Relaxed structures: Ta2W3TiC6

In Ta2W3TiC6, one C atom in 24 (next to 4 Ta and 2 W) was replaced by N, Si or Ge. All runs used one cell of 48 atoms, in which the atoms and the lattice relaxed.

Ta2W3TiC6 (P4mm), relaxed in r2SCAN+SOC:
{"group": "P4mm", "cell": {"a": 3.104, "c": 13.162}, "sites": [["C", "1a", 0, 0, 0.1688], ["C", "1a", 0, 0, 0.4989], ["C", "1a", 0, 0, 0.8348], ["C", "1b", 0.5, 0.5, 0.0026], ["C", "1b", 0.5, 0.5, 0.3312], ["C", "1b", 0.5, 0.5, 0.6643], ["Ta", "1a", 0, 0, 0.0039], ["Ta", "1a", 0, 0, 0.6681], ["Ti", "1b", 0.5, 0.5, 0.1696], ["W", "1a", 0, 0, 0.33], ["W", "1b", 0.5, 0.5, 0.4943], ["W", "1b", 0.5, 0.5, 0.8336]]}

N substituting for C (next to 4 Ta and 2 W) in Ta2W3TiC6 (P4mm), 1 in 24, relaxed in r2SCAN:
{"group": "I4mm", "cell": {"a": 6.202, "c": 26.404}, "sites": [["C", "2a", 0, 0, 0.2532], ["C", "2a", 0, 0, 0.4159], ["C", "2a", 0, 0, 0.5818], ["C", "2a", 0, 0, 0.7505], ["C", "2a", 0, 0, 0.9139], ["C", "4b", 0, 0.5, 0.0819], ["C", "4b", 0, 0.5, 0.2512], ["C", "4b", 0, 0.5, 0.4158], ["C", "8c", 0.2477, 0.2477, 0.9998], ["C", "8c", 0.2484, 0.2484, 0.1673], ["C", "8c", 0.2499, 0.2499, 0.8344], ["N", "2a", 0, 0, 0.0841], ["Ta", "8c", 0.2437, 0.2437, 0.584], ["Ta", "8c", 0.2498, 0.2498, 0.252], ["Ti", "2a", 0, 0, 0.3323], ["Ti", "2a", 0, 0, 0.836], ["Ti", "4b", 0, 0.5, 0.335], ["W", "2a", 0, 0, 0.1732], ["W", "2a", 0, 0, 0.4986], ["W", "2a", 0, 0, 0.6652], ["W", "2a", 0, 0, 0.9905], ["W", "4b", 0, 0.5, 0.166], ["W", "4b", 0, 0.5, 0.4976], ["W", "8c", 0.2459, 0.2459, 0.4149]]}

N substituting for C (next to 4 Ta and 2 W) in Ta2W3TiC6 (P4mm), 1 in 24, relaxed in PBEsol:
{"group": "I4mm", "cell": {"a": 6.173, "c": 26.228}, "sites": [["C", "2a", 0, 0, 0.0825], ["C", "2a", 0, 0, 0.2507], ["C", "2a", 0, 0, 0.4139], ["C", "2a", 0, 0, 0.7527], ["C", "2a", 0, 0, 0.9159], ["C", "4b", 0, 0.5, 0.0827], ["C", "4b", 0, 0.5, 0.2509], ["C", "4b", 0, 0.5, 0.4163], ["C", "8c", 0.2484, 0.2484, 0.4993], ["C", "8c", 0.2488, 0.2488, 0.6672], ["C", "8c", 0.25, 0.25, 0.8344], ["N", "2a", 0, 0, 0.5833], ["Ta", "8c", 0.2451, 0.2451, 0.0834], ["Ta", "8c", 0.2498, 0.2498, 0.7521], ["Ti", "2a", 0, 0, 0.3353], ["Ti", "2a", 0, 0, 0.8328], ["Ti", "4b", 0, 0.5, 0.3347], ["W", "2a", 0, 0, 0.1659], ["W", "2a", 0, 0, 0.492], ["W", "2a", 0, 0, 0.6721], ["W", "2a", 0, 0, 0.999], ["W", "4b", 0, 0.5, 0.1661], ["W", "4b", 0, 0.5, 0.4995], ["W", "8c", 0.2477, 0.2477, 0.9146]]}

N substituting for C (next to 4 Ta and 2 W) in Ta2W3TiC6 (P4mm), 1 in 24, relaxed in r2SCAN+SOC:
{"group": "I4mm", "cell": {"a": 6.199, "c": 26.412}, "sites": [["C", "2a", 0, 0, 0.0817], ["C", "2a", 0, 0, 0.2504], ["C", "2a", 0, 0, 0.4139], ["C", "2a", 0, 0, 0.7533], ["C", "2a", 0, 0, 0.9158], ["C", "4b", 0, 0.5, 0.0818], ["C", "4b", 0, 0.5, 0.2513], ["C", "4b", 0, 0.5, 0.4156], ["C", "8c", 0.2475, 0.2475, 0.5], ["C", "8c", 0.2484, 0.2484, 0.6673], ["C", "8c", 0.2499, 0.2499, 0.3344], ["N", "2a", 0, 0, 0.5842], ["Ta", "8c", 0.2437, 0.2437, 0.0843], ["Ta", "8c", 0.2499, 0.2499, 0.7519], ["Ti", "2a", 0, 0, 0.3362], ["Ti", "2a", 0, 0, 0.8322], ["Ti", "4b", 0, 0.5, 0.335], ["W", "2a", 0, 0, 0.1651], ["W", "2a", 0, 0, 0.4903], ["W", "2a", 0, 0, 0.6734], ["W", "2a", 0, 0, 0.9985], ["W", "4b", 0, 0.5, 0.1662], ["W", "4b", 0, 0.5, 0.497], ["W", "8c", 0.2452, 0.2452, 0.915]]}

Si substituting for C (next to 4 Ta and 2 W) in Ta2W3TiC6 (P4mm), 1 in 24, relaxed in r2SCAN:
{"group": "I4mm", "cell": {"a": 6.249, "c": 26.619}, "sites": [["C", "2a", 0, 0, 0.0789], ["C", "2a", 0, 0, 0.2506], ["C", "2a", 0, 0, 0.4107], ["C", "2a", 0, 0, 0.754], ["C", "2a", 0, 0, 0.9152], ["C", "4b", 0, 0.5, 0.0831], ["C", "4b", 0, 0.5, 0.2525], ["C", "4b", 0, 0.5, 0.4142], ["C", "8c", 0.2486, 0.2486, 0.4996], ["C", "8c", 0.2495, 0.2495, 0.6689], ["C", "8c", 0.2499, 0.2499, 0.3341], ["Si", "2a", 0, 0, 0.579], ["Ta", "8c", 0.2332, 0.2332, 0.0876], ["Ta", "8c", 0.2486, 0.2486, 0.7523], ["Ti", "2a", 0, 0, 0.3348], ["Ti", "2a", 0, 0, 0.8337], ["Ti", "4b", 0, 0.5, 0.3348], ["W", "2a", 0, 0, 0.1663], ["W", "2a", 0, 0, 0.4874], ["W", "2a", 0, 0, 0.673], ["W", "2a", 0, 0, 0.9953], ["W", "4b", 0, 0.5, 0.1691], ["W", "4b", 0, 0.5, 0.4932], ["W", "8c", 0.2489, 0.2489, 0.9143]]}

Si substituting for C (next to 4 Ta and 2 W) in Ta2W3TiC6 (P4mm), 1 in 24, relaxed in PBEsol:
{"group": "I4mm", "cell": {"a": 6.227, "c": 26.357}, "sites": [["C", "2a", 0, 0, 0.0822], ["C", "2a", 0, 0, 0.2506], ["C", "2a", 0, 0, 0.4111], ["C", "2a", 0, 0, 0.7547], ["C", "2a", 0, 0, 0.9166], ["C", "4b", 0, 0.5, 0.0826], ["C", "4b", 0, 0.5, 0.2519], ["C", "4b", 0, 0.5, 0.4149], ["C", "8c", 0.2488, 0.2488, 0.4991], ["C", "8c", 0.249, 0.249, 0.6678], ["C", "8c", 0.25, 0.25, 0.8344], ["Si", "2a", 0, 0, 0.5814], ["Ta", "8c", 0.2326, 0.2326, 0.0844], ["Ta", "8c", 0.2485, 0.2485, 0.7523], ["Ti", "2a", 0, 0, 0.3342], ["Ti", "2a", 0, 0, 0.8337], ["Ti", "4b", 0, 0.5, 0.3345], ["W", "2a", 0, 0, 0.1664], ["W", "2a", 0, 0, 0.4893], ["W", "2a", 0, 0, 0.6745], ["W", "2a", 0, 0, 0.9987], ["W", "4b", 0, 0.5, 0.1685], ["W", "4b", 0, 0.5, 0.4958], ["W", "8c", 0.2476, 0.2476, 0.4146]]}

Ge substituting for C (next to 4 Ta and 2 W) in Ta2W3TiC6 (P4mm), 1 in 24, relaxed in r2SCAN:
{"group": "I4mm", "cell": {"a": 6.256, "c": 26.657}, "sites": [["C", "2a", 0, 0, 0.0783], ["C", "2a", 0, 0, 0.2502], ["C", "2a", 0, 0, 0.4101], ["C", "2a", 0, 0, 0.7551], ["C", "2a", 0, 0, 0.9154], ["C", "4b", 0, 0.5, 0.0833], ["C", "4b", 0, 0.5, 0.2525], ["C", "4b", 0, 0.5, 0.4144], ["C", "8c", 0.2485, 0.2485, 0.4995], ["C", "8c", 0.2488, 0.2488, 0.6687], ["C", "8c", 0.2496, 0.2496, 0.3342], ["Ge", "2a", 0, 0, 0.5797], ["Ta", "8c", 0.2302, 0.2302, 0.0874], ["Ta", "8c", 0.2483, 0.2483, 0.7524], ["Ti", "2a", 0, 0, 0.3344], ["Ti", "2a", 0, 0, 0.8333], ["Ti", "4b", 0, 0.5, 0.3348], ["W", "2a", 0, 0, 0.1657], ["W", "2a", 0, 0, 0.4869], ["W", "2a", 0, 0, 0.6755], ["W", "2a", 0, 0, 0.9947], ["W", "4b", 0, 0.5, 0.1691], ["W", "4b", 0, 0.5, 0.4934], ["W", "8c", 0.2481, 0.2481, 0.4142]]}

Ge substituting for C (next to 4 Ta and 2 W) in Ta2W3TiC6 (P4mm), 1 in 24, relaxed in PBEsol:
{"group": "I4mm", "cell": {"a": 6.235, "c": 26.386}, "sites": [["C", "2a", 0, 0, 0.0825], ["C", "2a", 0, 0, 0.2504], ["C", "2a", 0, 0, 0.4106], ["C", "2a", 0, 0, 0.7556], ["C", "2a", 0, 0, 0.9169], ["C", "4b", 0, 0.5, 0.0826], ["C", "4b", 0, 0.5, 0.2519], ["C", "4b", 0, 0.5, 0.415], ["C", "8c", 0.2485, 0.2485, 0.6676], ["C", "8c", 0.2487, 0.2487, 0.499], ["C", "8c", 0.2499, 0.2499, 0.8345], ["Ge", "2a", 0, 0, 0.582], ["Ta", "8c", 0.2304, 0.2304, 0.0839], ["Ta", "8c", 0.2485, 0.2485, 0.7524], ["Ti", "2a", 0, 0, 0.3341], ["Ti", "2a", 0, 0, 0.8335], ["Ti", "4b", 0, 0.5, 0.3345], ["W", "2a", 0, 0, 0.1664], ["W", "2a", 0, 0, 0.4885], ["W", "2a", 0, 0, 0.6763], ["W", "2a", 0, 0, 0.999], ["W", "4b", 0, 0.5, 0.1685], ["W", "4b", 0, 0.5, 0.496], ["W", "8c", 0.2465, 0.2465, 0.4145]]}

Ge substituting for C (next to 4 Ta and 2 W) in Ta2W3TiC6 (P4mm), 1 in 24, relaxed in r2SCAN+SOC:
{"group": "I4mm", "cell": {"a": 6.251, "c": 26.697}, "sites": [["C", "2a", 0, 0, 0.2548], ["C", "2a", 0, 0, 0.4148], ["C", "2a", 0, 0, 0.5777], ["C", "2a", 0, 0, 0.7503], ["C", "2a", 0, 0, 0.9101], ["C", "4b", 0, 0.5, 0.0835], ["C", "4b", 0, 0.5, 0.2526], ["C", "4b", 0, 0.5, 0.4141], ["C", "8c", 0.2483, 0.2483, 0.9996], ["C", "8c", 0.2488, 0.2488, 0.169], ["C", "8c", 0.2497, 0.2497, 0.8341], ["Ge", "2a", 0, 0, 0.079], ["Ta", "8c", 0.2303, 0.2303, 0.5882], ["Ta", "8c", 0.2486, 0.2486, 0.2524], ["Ti", "2a", 0, 0, 0.3331], ["Ti", "2a", 0, 0, 0.8347], ["Ti", "4b", 0, 0.5, 0.3348], ["W", "2a", 0, 0, 0.1753], ["W", "2a", 0, 0, 0.494], ["W", "2a", 0, 0, 0.666], ["W", "2a", 0, 0, 0.9863], ["W", "4b", 0, 0.5, 0.1693], ["W", "4b", 0, 0.5, 0.4928], ["W", "8c", 0.2491, 0.2491, 0.4141]]}
